Relaxed structures: CaBiO2I

In CaBiO2I, one Ca atom in 5 was replaced by Y or In. All runs used one cell of 25 atoms, in which the atoms and the lattice relaxed.

CaBiO2I (I4mm), relaxed in r2SCAN (our DFT code):
{"group": "I4mm", "cell": {"a": 3.994, "c": 13.509}, "sites": [["Bi", "2a", 0, 0, 0.6582], ["Ca", "2a", 0, 0, 0.998], ["I", "2a", 0, 0, 0.3474], ["O", "4b", 0, 0.5, 0.0836]]}

CaBiO2I (I4mm), relaxed in vdW-DF3-opt1 (Quantum ESPRESSO):
{"group": "I4mm", "cell": {"a": 3.992, "c": 13.14}, "sites": [["Bi", "2a", 0, 0, 0.6622], ["Ca", "2a", 0, 0, 0.998], ["I", "2a", 0, 0, 0.3445], ["O", "4b", 0, 0.5, 0.0831]]}

CaBiO2I (I4mm), relaxed in LDA (SIESTA):
{"group": "I4mm", "cell": {"a": 3.963, "c": 12.803}, "sites": [["Bi", "2a", 0, 0, 0.6656], ["Ca", "2a", 0, 0, 0.9975], ["I", "2a", 0, 0, 0.3434], ["O", "4b", 0, 0.5, 0.0821]]}

Y substituting for Ca in CaBiO2I (I4mm), 1 in 5, relaxed in r2SCAN (our DFT code):
{"group": "I4", "cell": {"a": 9.028, "c": 13.396}, "sites": [["Bi", "2a", 0, 0, 0.3422], ["Bi", "8c", 0.1024, 0.3038, 0.8426], ["Ca", "8c", 0.0992, 0.2994, 0.5019], ["I", "2a", 0, 0, 0.6514], ["I", "8c", 0.0981, 0.2969, 0.1504], ["O", "4b", 0, 0.5, 0.4159], ["O", "8c", 0.0973, 0.8044, 0.9197], ["O", "8c", 0.1014, 0.8, 0.4164], ["Y", "2a", 0, 0, 0.9972]]}

Y substituting for Ca in CaBiO2I (I4mm), 1 in 5, relaxed in PBEsol (our DFT code):
{"group": "I4", "cell": {"a": 8.991, "c": 12.949}, "sites": [["Bi", "2a", 0, 0, 0.3378], ["Bi", "8c", 0.1022, 0.3035, 0.8381], ["Ca", "8c", 0.099, 0.2994, 0.5018], ["I", "2a", 0, 0, 0.6562], ["I", "8c", 0.0984, 0.2968, 0.1552], ["O", "4b", 0, 0.5, 0.4156], ["O", "8c", 0.0972, 0.8044, 0.9195], ["O", "8c", 0.1015, 0.8, 0.4161], ["Y", "2a", 0, 0, 0.9982]]}

Y substituting for Ca in CaBiO2I (I4mm), 1 in 5, relaxed in vdW-DF3-opt1 (Quantum ESPRESSO):
{"group": "I4", "cell": {"a": 9.028, "c": 12.927}, "sites": [["Bi", "2a", 0, 0, 0.3375], ["Bi", "8c", 0.1022, 0.3034, 0.8375], ["Ca", "8c", 0.099, 0.2995, 0.5018], ["I", "2a", 0, 0, 0.6556], ["I", "8c", 0.0987, 0.2973, 0.1548], ["O", "4b", 0, 0.5, 0.4161], ["O", "8c", 0.0972, 0.8043, 0.9198], ["O", "8c", 0.1016, 0.8, 0.4167], ["Y", "2a", 0, 0, 0.9985]]}

Y substituting for Ca in CaBiO2I (I4mm), 1 in 5, relaxed in LDA (SIESTA):
{"group": "I4", "cell": {"a": 8.971, "c": 12.556}, "sites": [["Bi", "2a", 0, 0, 0.666], ["Bi", "8c", 0.102, 0.697, 0.1661], ["Ca", "8c", 0.0988, 0.7004, 0.4979], ["I", "2a", 0, 0, 0.343], ["I", "8c", 0.0991, 0.7022, 0.8438], ["O", "4b", 0, 0.5, 0.0832], ["O", "8c", 0.0972, 0.1957, 0.0794], ["O", "8c", 0.1016, 0.2, 0.5825], ["Y", "2a", 0, 0, 0.9998]]}

In substituting for Ca in CaBiO2I (I4mm), 1 in 5, spin-polarized, relaxed in r2SCAN (our DFT code):
{"group": "I4", "cell": {"a": 8.933, "c": 13.424}, "sites": [["Bi", "2a", 0, 0, 0.3404], ["Bi", "8c", 0.1013, 0.3036, 0.8392], ["Ca", "8c", 0.1015, 0.3002, 0.5032], ["I", "2a", 0, 0, 0.6519], ["I", "8c", 0.1039, 0.306, 0.1575], ["In", "2a", 0, 0, 0.9941], ["O", "4b", 0, 0.5, 0.4164], ["O", "8c", 0.0978, 0.8025, 0.9153], ["O", "8c", 0.1, 0.7999, 0.4165]]}

In substituting for Ca in CaBiO2I (I4mm), 1 in 5, spin-polarized, relaxed in PBEsol (our DFT code):
{"group": "I4", "cell": {"a": 8.895, "c": 13.072}, "sites": [["Bi", "2a", 0, 0, 0.3359], ["Bi", "8c", 0.1007, 0.303, 0.8361], ["Ca", "8c", 0.1005, 0.2995, 0.5028], ["I", "2a", 0, 0, 0.656], ["I", "8c", 0.1031, 0.3047, 0.1597], ["In", "2a", 0, 0, 0.9972], ["O", "4b", 0, 0.5, 0.4165], ["O", "8c", 0.098, 0.8025, 0.9165], ["O", "8c", 0.1002, 0.8002, 0.4159]]}

In substituting for Ca in CaBiO2I (I4mm), 1 in 5, spin-polarized, relaxed in LDA (SIESTA):
{"group": "I4", "cell": {"a": 8.879, "c": 12.696}, "sites": [["Bi", "2a", 0, 0, 0.3308], ["Bi", "8c", 0.1002, 0.3021, 0.8327], ["Ca", "8c", 0.0995, 0.299, 0.5029], ["I", "2a", 0, 0, 0.6567], ["I", "8c", 0.1028, 0.3047, 0.1593], ["In", "2a", 0, 0, 0.0012], ["O", "4b", 0, 0.5, 0.418], ["O", "8c", 0.0981, 0.8024, 0.9188], ["O", "8c", 0.1004, 0.8006, 0.4167]]}
